Relaxed structures: HfZrMo4

Hydrostatic pressure was applied to HfZrMo4. The atoms and the lattice relaxed at each pressure.

HfZrMo4 (F-43m), at 5 GPa, relaxed in PBEsol:
{"group": "F-43m", "cell": {"a": 7.456}, "sites": [["Hf", "4d", 0.25, 0.25, 0.75], ["Mo", "16e", 0.125, 0.125, 0.125], ["Zr", "4b", 0, 0, 0.5]]}

HfZrMo4 (F-43m), at 10 GPa, relaxed in PBEsol:
{"group": "F-43m", "cell": {"a": 7.403}, "sites": [["Hf", "4d", 0.25, 0.25, 0.75], ["Mo", "16e", 0.125, 0.125, 0.125], ["Zr", "4b", 0, 0, 0.5]]}

HfZrMo4 (F-43m), at 15 GPa, relaxed in PBEsol:
{"group": "F-43m", "cell": {"a": 7.355}, "sites": [["Hf", "4d", 0.25, 0.25, 0.75], ["Mo", "16e", 0.125, 0.125, 0.125], ["Zr", "4b", 0, 0, 0.5]]}
